Relaxed structures: Sc3Ta3Cd2

Biaxial strain was applied to Sc3Ta3Cd2 in the (100) plane. Positive strain is tensile. The atoms and the rest of the lattice relaxed, so that the only stress is the imposed one.

Sc3Ta3Cd2 (P-4m2), -1% biaxial strain in the (100) plane, relaxed in PBE (VASP):
{"group": "Pmm2", "cell": {"a": 4.318, "b": 4.407, "c": 8.411}, "sites": [["Cd", "1a", 0, 0, 0.4994], ["Cd", "1a", 0, 0, 0.9997], ["Sc", "1b", 0, 0.5, 0.2423], ["Sc", "1c", 0.5, 0, 0.7572], ["Sc", "1d", 0.5, 0.5, 0.5008], ["Ta", "1b", 0, 0.5, 0.7678], ["Ta", "1c", 0.5, 0, 0.2328], ["Ta", "1d", 0.5, 0.5, 0]]}

Sc3Ta3Cd2 (P-4m2), +1% biaxial strain in the (100) plane, relaxed in PBE (VASP):
{"group": "Pmm2", "cell": {"a": 4.315, "b": 4.405, "c": 8.581}, "sites": [["Cd", "1a", 0, 0, 0.4992], ["Cd", "1a", 0, 0, 0.9998], ["Sc", "1b", 0, 0.5, 0.2417], ["Sc", "1c", 0.5, 0, 0.7577], ["Sc", "1d", 0.5, 0.5, 0.5009], ["Ta", "1b", 0, 0.5, 0.7689], ["Ta", "1c", 0.5, 0, 0.2319], ["Ta", "1d", 0.5, 0.5, 0.9999]]}

Sc3Ta3Cd2 (P-4m2), +2% biaxial strain in the (100) plane, relaxed in PBE (VASP):
{"group": "Pmm2", "cell": {"a": 4.266, "b": 4.449, "c": 8.666}, "sites": [["Cd", "1a", 0, 0, 0.4983], ["Cd", "1a", 0, 0, 0.9996], ["Sc", "1b", 0, 0.5, 0.2411], ["Sc", "1c", 0.5, 0, 0.7576], ["Sc", "1d", 0.5, 0.5, 0.5019], ["Ta", "1b", 0, 0.5, 0.7698], ["Ta", "1c", 0.5, 0, 0.2318], ["Ta", "1d", 0.5, 0.5, 0.9998]]}

Sc3Ta3Cd2 (P-4m2), +2% biaxial strain in the (100) plane, other dimensions held, relaxed in PBE (VASP):
{"group": "Pmm2", "cell": {"a": 4.361, "b": 4.449, "c": 8.666}, "sites": [["Cd", "1a", 0, 0, 0.4991], ["Cd", "1a", 0, 0, 0.9998], ["Sc", "1b", 0, 0.5, 0.2403], ["Sc", "1c", 0.5, 0, 0.7591], ["Sc", "1d", 0.5, 0.5, 0.501], ["Ta", "1b", 0, 0.5, 0.7707], ["Ta", "1c", 0.5, 0, 0.2301], ["Ta", "1d", 0.5, 0.5, 0.9999]]}
